Relaxed structures: Ru5Pt

Biaxial strain was applied to Ru5Pt in the (0001) plane. Positive strain is tensile. The atoms and the rest of the lattice relaxed, so that the only stress is the imposed one.

Ru5Pt (P-6m2), -0.75% biaxial strain in the (0001) plane, relaxed in PBE:
{"group": "P-6m2", "cell": {"a": 2.714, "c": 13.123}, "sites": [["Pt", "1f", "2/3", "1/3", 0.5], ["Ru", "1c", "1/3", "2/3", 0], ["Ru", "2h", "1/3", "2/3", 0.3241], ["Ru", "2i", "2/3", "1/3", 0.165]]}

Ru5Pt (P-6m2), +0.75% biaxial strain in the (0001) plane, relaxed in PBE:
{"group": "P-6m2", "cell": {"a": 2.755, "c": 12.996}, "sites": [["Pt", "1f", "2/3", "1/3", 0.5], ["Ru", "1c", "1/3", "2/3", 0], ["Ru", "2h", "1/3", "2/3", 0.3247], ["Ru", "2i", "2/3", "1/3", 0.1653]]}

Ru5Pt (P-6m2), +1.5% biaxial strain in the (0001) plane, relaxed in PBE:
{"group": "P-6m2", "cell": {"a": 2.776, "c": 12.936}, "sites": [["Pt", "1f", "2/3", "1/3", 0.5], ["Ru", "1c", "1/3", "2/3", 0], ["Ru", "2h", "1/3", "2/3", 0.325], ["Ru", "2i", "2/3", "1/3", 0.1653]]}

Ru5Pt (P-6m2), +1.5% biaxial strain in the (0001) plane, other dimensions held, relaxed in PBE:
{"group": "P-6m2", "cell": {"a": 2.776, "c": 13.058}, "sites": [["Pt", "1f", "2/3", "1/3", 0.5], ["Ru", "1c", "1/3", "2/3", 0], ["Ru", "2h", "1/3", "2/3", 0.3244], ["Ru", "2i", "2/3", "1/3", 0.1653]]}
